LiCaCO3F (P-6m2)

This crystal was derived from KCaCO3F (P-6m2) by replacing K by Li.

We optimised the atoms and lattice with plane-wave HSE06 in VASP, keeping the symmetry. We then ran G0W0@r2SCAN (VASP) on the result. For comparison we relaxed it with r2SCAN (VASP).

Computing times, on virtual CPUs of a shared Intel Xeon server
Method | k-points | One run
HSE06 (VASP) | 5×5×5 | not given
r2SCAN (VASP) | 6×6×6 | not given
rSCAN (Quantum ESPRESSO) | 6×6×6 | 4 min on 2 CPUs
TASK (VASP) | 6×6×6 | not given
r2SCANh (VASP) | 4×4×4 | not given
G0W0@r2SCAN (VASP) | 3×3×3 | not given
evGW0@r2SCAN (VASP) | 3×3×3 | not given
RPA@r2SCAN (VASP) | n/a | not given
G0W0+BSE (VASP) | 7×7×7 | not given
One run is the wall time to compute the 7-atom cell from scratch, at fixed geometry with those k-points, plus any analysis of its bands, orbitals and charges, which differs between methods. Semilocal runs correct the energies, forces and stresses of HSE06 (VASP) for a coarse k-mesh, and a single run's time leaves them out. The time of a method with +BSE in its name includes its semilocal bands and screening, but not the run whose gap it borrows. The RPA's time for a cell covers about twenty starts of its program, on the primitive cell and several k-meshes, which count as one run.

A machine-learned potential finds that this structure, once disturbed, distorts and gains at least 105 meV per atom. The G0W0@r2SCAN gap is rough, as its basis and k-mesh aren't fully converged. The formation energy's elemental references include diamond-cubic C.

The crystal is hexagonal (P-6m2). Its primitive cell in fractional coordinates:
a, b, c = 4.996, 4.996, 4.257 Å; α, β, γ = 90°, 90°, 120°
C 0.6667 0.3333 0.5
O 0.8153 0.1847 0.5
O 0.3694 0.1847 0.5
O 0.8153 0.6306 0.5
F 0.3333 0.6667 0
Li 0 0 0
Ca 0.3333 0.6667 0.5

C has 3 O at 1.29 Å.

At 0 K, PBEsol in the program VASP finds it unstable, with imaginary vibration at the zone centre (down to 272i cm⁻¹). The RPA's numerical error is about 5 meV per atom in a crystal with a clear gap and 15 in one without, or at times three times that, so it doesn't resolve smaller differences. In RPA@r2SCAN (VASP), at the HSE06 geometry, this crystal's formation energy from the elements is −2.454 eV/atom.

Property | Method and value
Band gap (eV) | HSE06 gives 5.63, G0W0@r2SCAN gives 6.79, r2SCAN gives 4.54
Formation energy (eV/atom) | HSE06 gives −2.398, r2SCAN gives −2.487
Volume per atom (Å³) | HSE06 gives 13.14, r2SCAN gives 13.01
Harmonic-mean electron mass (m_e) | r2SCAN gives 0.735

In HSE06 the gap is nearly direct; the valence edge is mainly O p; the conduction edge is mainly O s and Li s. The self-consistent evGW0@r2SCAN in the program VASP gives a band gap of 7.02 eV. TASK in the program VASP disagrees on the harmonic-mean electron mass, giving 1.590 m_e. Excitons were added by the Bethe-Salpeter equation (G0W0+BSE, in VASP), on PBEsol bands moved rigidly to the gap of G0W0@r2SCAN. In tests, such excitons' binding energies lay up to 35% above those of published calculations. The ions are held still. In a polar crystal their screening weakens the real binding, at times severalfold if it is well under 1 eV. The equation's k-mesh and limited bands can put its refractive index 5% off, or 10% near the absorption edge. Too narrow a borrowed gap puts the excitons too low by as much, and an index too high. In G0W0+BSE, the lowest direct exciton's binding energy is 1.91 eV and the mean refractive index at 589 nm is 1.57. The binding energy counts from the smallest direct gap, and that exciton is dark or weak.